Relaxed structures: SrWO4

The crystal structure of SrWO4 was changed from I41/a to P2/c or Cmc21. The composition was held, and the atoms and the lattice relaxed within each structure's symmetry.

SrWO4 (I41/a), relaxed in LDA (Quantum ESPRESSO):
{"group": "I4_1/a", "origin": 2, "cell": {"a": 5.344, "c": 11.571}, "sites": [["O", "16f", 0.1513, 0.4845, 0.2105], ["Sr", "4b", 0, 0.25, 0.625], ["W", "4a", 0, 0.25, 0.125]]}

SrWO4 (P2/c), relaxed in LDA (Quantum ESPRESSO):
{"group": "P2/c", "cell": {"a": 5.345, "b": 5.654, "c": 5.285, "beta": 95.75}, "sites": [["O", "4g", 0.2704, 0.1121, 0.1237], ["O", "4g", 0.2917, 0.4318, 0.5003], ["Sr", "2e", 0, 0.2341, 0.75], ["W", "2f", 0.5, 0.3206, 0.25]]}

SrWO4 (Cmc21), relaxed in PBEsol (VASP):
{"group": "Cmc2_1", "cell": {"a": 3.879, "b": 14.597, "c": 5.697}, "sites": [["O", "4a", 0, 0.0811, 0.4361], ["O", "4a", 0, 0.3064, 0.7692], ["O", "4a", 0, 0.3426, 0.2243], ["O", "4a", 0, 0.4752, 0.6296], ["Sr", "4a", 0, 0.1627, 0.0053], ["W", "4a", 0, 0.4109, 0.9605]]}
